Relaxed structures: Mg4SnSi3N8

In Mg4SnSi3N8, one Si atom in 6 (site 2 of 2) was replaced by Al, Ga or Ge. All runs used one cell of 32 atoms, in which the atoms and the lattice relaxed.

Al substituting for Si (site 2 of 2) in Mg4SnSi3N8 (C2), 1 in 6, spin-polarized, relaxed in PBE (VASP):
32
Lattice="-6.6457 0 0.0014 0 -8.5559 0 3.3215 4.2779 6.6346" pbc="T T T"
Sn 0.008 -4.304 0.021
Mg -3.306 -4.242 0.031
N -1.646 -5.527 0.226
N -5.003 -1.219 0.155
N -3.125 -7.439 1.672
Si -1.676 -6.449 1.741
N 0.179 -3.101 1.674
Si -5.024 -2.102 1.692
Mg -1.648 -2.105 1.739
Mg -4.971 -6.454 1.75
N -3.551 -3.063 1.81
N -0.228 1.049 1.869
N -1.788 -5.355 3.097
N 1.445 -0.997 3.079
Mg -0.001 -4.318 3.318
Al -3.324 -4.243 3.318
Mg -3.324 -0.072 3.318
Si -0.001 0.021 3.318
N -4.859 -5.355 3.539
N -1.446 -0.997 3.556
N -3.096 -3.063 4.826
N 0.227 1.049 4.766
Si -1.623 -2.102 4.945
Mg 1.647 -2.105 4.896
Mg -1.676 2.102 4.886
Si 1.674 2.107 4.895
N -0.18 -3.101 4.961
N -3.522 1.117 4.965
N 1.644 3.029 6.409
N -1.644 -1.219 6.482
Mg 3.305 -4.242 6.604
Sn -0.009 4.251 6.614

Ga substituting for Si (site 2 of 2) in Mg4SnSi3N8 (C2), 1 in 6, spin-polarized, relaxed in PBE (VASP):
32
Lattice="-6.6533 0 0.0007 0 -8.5972 0 3.3259 4.2986 6.6348" pbc="T T T"
Mg -3.306 -4.268 0.033
Sn 0.009 -4.324 0.029
N -5.011 -1.217 0.146
N -1.645 -5.549 0.237
N -3.128 -7.48 1.667
Mg -4.981 -6.504 1.738
Si -1.674 -6.499 1.733
N 0.178 -3.107 1.675
Si -5.041 -2.096 1.685
Mg -1.641 -2.097 1.735
N -3.546 -3.033 1.769
N -0.229 1.039 1.864
N -1.745 -5.419 3.107
N 1.446 -0.999 3.077
Ga -3.327 -4.277 3.318
Mg 0 -4.327 3.318
Mg -3.327 -0.071 3.318
Si 0 0.017 3.318
N 1.744 -5.419 3.528
N -1.446 -0.999 3.558
N 0.228 1.039 4.771
N -3.108 -3.033 4.867
Mg 1.64 -2.097 4.9
Mg -1.673 2.093 4.897
Si 1.673 2.098 4.902
N -0.179 -3.107 4.96
Si -1.613 -2.096 4.951
N -3.526 1.117 4.969
N 1.645 3.048 6.398
N -1.643 -1.217 6.49
Mg 3.306 -4.268 6.602
Sn -0.01 4.273 6.606

Ge substituting for Si (site 2 of 2) in Mg4SnSi3N8 (C2), 1 in 6, relaxed in PBE (VASP):
32
Lattice="-6.6515 0 0.0013 0 -8.5074 0 3.3245 4.2537 6.6575" pbc="T T T"
Sn 0.003 -4.277 0.017
Mg -3.315 -4.224 0.007
N -1.652 -5.492 0.218
N -4.996 -1.221 0.174
N -3.139 -7.389 1.678
Mg -4.981 -6.419 1.734
Si -1.692 -6.408 1.726
N 0.183 -3.101 1.685
Si -5.042 -2.094 1.707
Mg -1.629 -2.085 1.729
N -3.543 -3.072 1.819
N -0.234 1.067 1.887
N -1.797 -5.323 3.126
N 1.447 -0.994 3.097
Mg -0.001 -4.287 3.329
Ge -3.326 -4.215 3.33
Mg -3.326 -0.058 3.33
Si -0.001 0.028 3.329
N -4.856 -5.323 3.533
N -1.448 -0.994 3.561
N -3.109 -3.072 4.841
N 0.232 1.067 4.771
Mg 1.628 -2.085 4.93
Mg -1.671 2.088 4.926
Si 1.691 2.099 4.932
N -0.184 -3.101 4.973
Si -1.611 -2.094 4.952
N -3.514 1.119 4.982
N 1.651 3.016 6.44
N -1.657 -1.221 6.485
Sn -0.004 4.23 6.642
Mg 3.313 -4.224 6.651
